Monoclinic FeCoPt2B4 from first principles

FeCoPt2B4 was built from FeCoNi2B4 (Pm; itself made from FeB by substitution) by replacing Ni by Pt.

LDA: plane-wave DFT, gave the structure
SevenNet-l3i5: machine-learned potential, relaxed for itself

Computing times, on virtual CPUs of a shared Intel Xeon (Granite Rapids) server
Method | k-points | One run
LDA | 9×11×7 | 80 s on 2 CPUs
r2SCAN | 9×11×7 | 4.4 min on 1 CPU
SevenNet-l3i5 | n/a | under 1 s on 1 CPU
One run is the wall time to compute the 8-atom cell from scratch, at fixed geometry with those k-points, plus any analysis of its bands, orbitals and charges, which differs between methods.

The density of states is a broadened average over interpolated bands, and can be 20% or more from the value at the Fermi level itself. The properties listed below are for a state with no moment on Co or Fe.

Method | Formation energy (eV/atom) | Volume per atom (Å³) | Bulk modulus (GPa) | Density of states at E_F (states/eV per atom)
LDA | −0.254 | 9.07 | n/a | 0.23
SevenNet-l3i5 | −0.229 | 9.69 | 257 | n/a

It has no band gap in LDA.

At 0 K, SevenNet-l3i5 finds no imaginary vibration in a supercell of 32 atoms.

The crystal is monoclinic (Pm). Its primitive cell in POSCAR format:
FeCoPt2B4
1.0
3.8163 0 -0.0033
0 -3.0194 0
0.0089 0 -6.2995
B Fe Co Pt
4 1 1 2
Direct
0.8794 0.5 0.9271
0.1249 0 0.9759
0.377 0 0.5766
0.6217 0.5 0.522
0.3779 0.5 0.8189
0.8768 0 0.6777
0.6223 0 0.1384
0.1201 0.5 0.3636